Crystal record: MnTa3B4 (Pmm2)

MnTa3B4 was modelled from TiTa3B4 (Pmm2) by replacing Ti by Mn.

How was it computed?
r2SCAN: meta-GGA DFT (VASP), gave the structure
PBEsol: plane-wave DFT (VASP), relaxed for itself
MACE-MPA-0: machine-learned potential, relaxed for itself

Computing times, on virtual CPUs of a shared AMD EPYC server
Method | k-points | One run
r2SCAN (VASP) | 12×12×5 | not given
PBEsol (VASP) | 12×12×5 | not given
MACE-MPA-0 | n/a | under 1 s on 1 CPU
PBEsol+DMFT (w2dynamics) | 12×10×4 | 7.1 min on 8 CPUs
One run is the wall time to compute the 8-atom cell from scratch, at fixed geometry with those k-points, plus any analysis of its bands, orbitals and charges, which differs between methods. DMFT's k-points and times are for primitive cells, which can have fewer atoms, and one run covers its bands and all the iterations of its loop.

r2SCAN tends to overstate a metal's moments. The formation energy's elemental references include antiferromagnetic fcc Mn. The density of states is a broadened average over interpolated bands, and can be 20% or more from the value at the Fermi level itself. Bulk MnTa3B4 was computed with parallel spins. At its relaxed geometry under PBEsol, one antiparallel start ends about 145 meV per magnetic atom higher, and no other order was tried. That test may not hold for r2SCAN, which finds much larger moments.

What does the calculation predict?
Property | r2SCAN | PBEsol | MACE-MPA-0
Formation energy (eV/atom) | −0.710 | −0.716 | −0.692
Spin moment per atom (μB) | 0.29 | 0.22 | n/a
Volume per atom (Å³) | 10.71 | 10.48 | 10.64
Bulk modulus (GPa) | n/a | n/a | 287
Density of states at E_F (states/eV per atom) | 0.26 | 0.36 | n/a

It has no band gap in r2SCAN, and the states at the Fermi level are mainly Ta d and Mn d. Dynamical mean-field theory (PBEsol+DMFT in w2dynamics; U = 6 eV and J = 0.76 eV on Mn d) describes the paramagnet at 600 K. Such results depend on U and J. The paramagnet is a bad metal, in which d electrons of Mn scatter too strongly to form quasiparticles, so it has no mass enhancement. It has unscreened d moments of up to 1.8 μB.

What is known of its stability?
At 0 K, MACE-MPA-0 finds no imaginary vibration in a supercell of 32 atoms.

Where are the atoms?
The crystal is orthorhombic (Pmm2). Its primitive cell in extended XYZ format, in Å:
8
Lattice="0 0 -3.1027 0 3.2495 0 8.5006 0 0" pbc="T T T"
B 6.033 0 0
B 1.659 1.625 0
B 5.016 0 -1.551
B 0.662 1.625 -1.551
Mn 0.038 0 0
Ta 4.247 1.625 0
Ta 2.407 0 -1.551
Ta 6.798 1.625 -1.551